Relaxed structures: HfO2

In HfO2, a fraction x of the Hf atoms was replaced by Zr. Every composition used one cell of 12 atoms with 4 of these sites, and the atoms and the lattice relaxed.

HfO2 (P21/c), relaxed in BEEF-vdW (VASP):
{"group": "P2_1/c", "cell": {"a": 5.147, "b": 5.197, "c": 5.343, "beta": 99.39}, "sites": [["Hf", "4e", 0.2248, 0.0418, 0.2916], ["O", "4e", 0.0513, 0.7429, 0.5243], ["O", "4e", 0.4323, 0.1718, 0.6513]]}

Hf3ZrO8 (P1), relaxed in r2SCAN (our DFT code):
12
Lattice="5.1238 0.0035 -0.0053 0.0035 5.1929 -0.0019 -0.8648 -0.0026 5.2326" pbc="T T T"
O 0.242 3.926 0.104
O 2.071 1.746 0.813
Hf 3.803 2.813 1.083
Zr 0.899 0.217 1.519
O 2.637 4.33 1.801
O 4.44 1.341 2.5
O -0.186 3.844 2.731
O 1.641 0.867 3.438
Hf 3.367 4.972 3.701
Hf 0.464 2.378 4.138
O 2.185 3.467 4.416
O 4.011 1.262 5.108

Hf3ZrO8 (P1), relaxed in PBEsol (our DFT code):
12
Lattice="5.1034 0.0028 -0.0121 0.0028 5.1859 -0.0018 -0.8683 -0.0023 5.2045" pbc="T T T"
O 0.247 3.925 0.097
O 2.052 1.76 0.823
Hf 3.791 2.815 1.072
Zr 0.888 0.223 1.511
O 2.629 4.343 1.77
O 4.414 1.341 2.488
O -0.183 3.838 2.707
O 1.62 0.846 3.432
Hf 3.353 4.96 3.675
Hf 0.452 2.369 4.115
O 2.18 3.443 4.371
O 3.983 1.257 5.083

Hf3ZrO8 (P1), relaxed in BEEF-vdW (VASP):
12
Lattice="5.1589 0.0048 -0.0028 0.0049 5.2113 -0.0026 -0.8682 -0.0034 5.286" pbc="T T T"
O 0.236 3.934 0.12
O 2.105 1.725 0.797
Hf 3.826 2.823 1.097
Zr 0.912 0.219 1.531
O 2.642 4.314 1.848
O 4.477 1.343 2.512
O -0.192 3.858 2.776
O 1.672 0.901 3.451
Hf 3.387 4.989 3.741
Hf 0.476 2.387 4.179
O 2.185 3.512 4.489
O 4.048 1.271 5.143

HfZrO4 (Pc), relaxed in BEEF-vdW (VASP):
{"group": "Pc", "cell": {"a": 5.172, "b": 5.225, "c": 5.371, "beta": 99.33}, "sites": [["Hf", "2a", 0.7759, 0.2924, 0.2084], ["O", "2a", 0.048, 0.4928, 0.5243], ["O", "2a", 0.4349, 0.0792, 0.1528], ["O", "2a", 0.5682, 0.425, 0.8518], ["O", "2a", 0.9473, 0.0064, 0.4738], ["Zr", "2a", 0.2257, 0.2081, 0.789]]}

HfZr3O8 (P1), relaxed in BEEF-vdW (VASP):
12
Lattice="5.1844 0.0046 -0.0011 0.0047 5.2398 -0.0029 -0.8707 -0.0037 5.3151" pbc="T T T"
O 0.231 3.964 0.138
O 2.134 1.714 0.804
Hf 3.843 2.844 1.108
Zr 0.92 0.226 1.535
O 2.637 4.317 1.857
O 4.506 1.36 2.51
O -0.198 3.89 2.783
O 1.675 0.898 3.46
Zr 3.405 5.017 3.77
Zr 0.479 2.401 4.194
O 2.202 3.523 4.526
O 4.075 1.289 5.181

ZrO2 (P21/c), relaxed in BEEF-vdW (VASP):
{"group": "P2_1/c", "cell": {"a": 5.198, "b": 5.253, "c": 5.402, "beta": 99.31}, "sites": [["O", "4e", 0.0494, 0.7434, 0.5263], ["O", "4e", 0.4346, 0.1744, 0.6495], ["Zr", "4e", 0.2249, 0.0426, 0.2891]]}
